Relaxed structures: Ba2SrNBi

In Ba2SrNBi, one Bi atom in 6 was replaced by Ge or Sn. All runs used one cell of 30 atoms, in which the atoms and the lattice relaxed.

Ba2SrNBi (P2/m), relaxed in r2SCAN:
{"group": "P2/m", "cell": {"a": 5.286, "b": 5.531, "c": 5.528, "beta": 90.01}, "sites": [["Ba", "1e", 0.5, 0.5, 0], ["Ba", "1g", 0.5, 0, 0.5], ["Bi", "1f", 0, 0.5, 0.5], ["N", "1d", 0.5, 0, 0], ["Sr", "1a", 0, 0, 0]]}

Ba2SrNBi (P2/m), relaxed in r2SCAN+D3(BJ)-ATM:
{"group": "P2/m", "cell": {"a": 5.262, "b": 5.507, "c": 5.501, "beta": 90.01}, "sites": [["Ba", "1e", 0.5, 0.5, 0], ["Ba", "1g", 0.5, 0, 0.5], ["Bi", "1f", 0, 0.5, 0.5], ["N", "1d", 0.5, 0, 0], ["Sr", "1a", 0, 0, 0]]}

Ge substituting for Bi in Ba2SrNBi (P2/m), 1 in 6, spin-polarized, relaxed in r2SCAN:
{"group": "C2/m", "cell": {"a": 15.273, "b": 10.979, "c": 11.912, "beta": 106.12}, "sites": [["Ba", "4e", 0.25, 0.25, 0], ["Ba", "4i", 0.0797, 0, 0.8343], ["Ba", "4i", 0.0826, 0.5, 0.8217], ["Ba", "4i", 0.2449, 0.5, 0.5047], ["Ba", "8j", 0.0808, 0.2557, 0.3389], ["Bi", "2c", 0, 0, 0.5], ["Bi", "4i", 0.1659, 0, 0.1667], ["Bi", "4i", 0.1664, 0.5, 0.1664], ["Ge", "2d", 0, 0.5, 0.5], ["N", "4f", 0.25, 0.25, 0.5], ["N", "8j", 0.0841, 0.2496, 0.8345], ["Sr", "4g", 0, 0.2566, 0], ["Sr", "8j", 0.1679, 0.2464, 0.6668]]}

Ge substituting for Bi in Ba2SrNBi (P2/m), 1 in 6, spin-polarized, relaxed in PBEsol:
{"group": "C2/m", "cell": {"a": 15.1, "b": 10.796, "c": 11.776, "beta": 106.09}, "sites": [["Ba", "4e", 0.25, 0.25, 0], ["Ba", "4i", 0.0797, 0, 0.8327], ["Ba", "4i", 0.0819, 0.5, 0.823], ["Ba", "4i", 0.2459, 0.5, 0.5038], ["Ba", "8j", 0.0807, 0.2564, 0.3389], ["Bi", "2c", 0, 0, 0.5], ["Bi", "4i", 0.166, 0, 0.167], ["Bi", "4i", 0.1664, 0.5, 0.1666], ["Ge", "2d", 0, 0.5, 0.5], ["N", "4f", 0.25, 0.25, 0.5], ["N", "8j", 0.0842, 0.2495, 0.8349], ["Sr", "4g", 0, 0.2546, 0], ["Sr", "8j", 0.1682, 0.248, 0.6674]]}

Sn substituting for Bi in Ba2SrNBi (P2/m), 1 in 6, spin-polarized, relaxed in r2SCAN:
{"group": "C2/m", "cell": {"a": 15.317, "b": 11.016, "c": 11.948, "beta": 106.13}, "sites": [["Ba", "4e", 0.25, 0.25, 0], ["Ba", "4i", 0.0812, 0.5, 0.8334], ["Ba", "4i", 0.0848, 0, 0.8295], ["Ba", "4i", 0.2497, 0, 0.5037], ["Ba", "8j", 0.0842, 0.2516, 0.3335], ["Bi", "2c", 0, 0, 0.5], ["Bi", "4i", 0.1659, 0, 0.1656], ["Bi", "4i", 0.1661, 0.5, 0.1649], ["N", "4f", 0.25, 0.25, 0.5], ["N", "8j", 0.0834, 0.2493, 0.8346], ["Sn", "2d", 0, 0.5, 0.5], ["Sr", "4g", 0, 0.2457, 0], ["Sr", "8j", 0.1628, 0.2584, 0.6628]]}

Sn substituting for Bi in Ba2SrNBi (P2/m), 1 in 6, spin-polarized, relaxed in PBEsol:
{"group": "C2/m", "cell": {"a": 15.142, "b": 10.824, "c": 11.811, "beta": 106.13}, "sites": [["Ba", "4e", 0.25, 0.25, 0], ["Ba", "4i", 0.0816, 0.5, 0.8324], ["Ba", "4i", 0.0841, 0, 0.8301], ["Ba", "4i", 0.2498, 0.5, 0.4973], ["Ba", "8j", 0.0837, 0.2516, 0.3335], ["Bi", "2c", 0, 0, 0.5], ["Bi", "4i", 0.1661, 0, 0.166], ["Bi", "4i", 0.1663, 0.5, 0.1656], ["N", "4f", 0.25, 0.25, 0.5], ["N", "8j", 0.0836, 0.2493, 0.835], ["Sn", "2d", 0, 0.5, 0.5], ["Sr", "4g", 0, 0.2471, 0], ["Sr", "8j", 0.1635, 0.2566, 0.6636]]}

Sn substituting for Bi in Ba2SrNBi (P2/m), 1 in 6, spin-polarized, relaxed in r2SCAN+D3(BJ)-ATM:
{"group": "C2/m", "cell": {"a": 15.249, "b": 10.962, "c": 11.896, "beta": 106.14}, "sites": [["Ba", "4e", 0.25, 0.25, 0], ["Ba", "4i", 0.081, 0.5, 0.8337], ["Ba", "4i", 0.085, 0, 0.8292], ["Ba", "4i", 0.2496, 0, 0.5041], ["Ba", "8j", 0.0841, 0.2515, 0.3336], ["Bi", "2c", 0, 0, 0.5], ["Bi", "4i", 0.1659, 0, 0.1657], ["Bi", "4i", 0.1661, 0.5, 0.165], ["N", "4f", 0.25, 0.25, 0.5], ["N", "8j", 0.0835, 0.2493, 0.8346], ["Sn", "2d", 0, 0.5, 0.5], ["Sr", "4g", 0, 0.2452, 0], ["Sr", "8j", 0.1629, 0.259, 0.663]]}
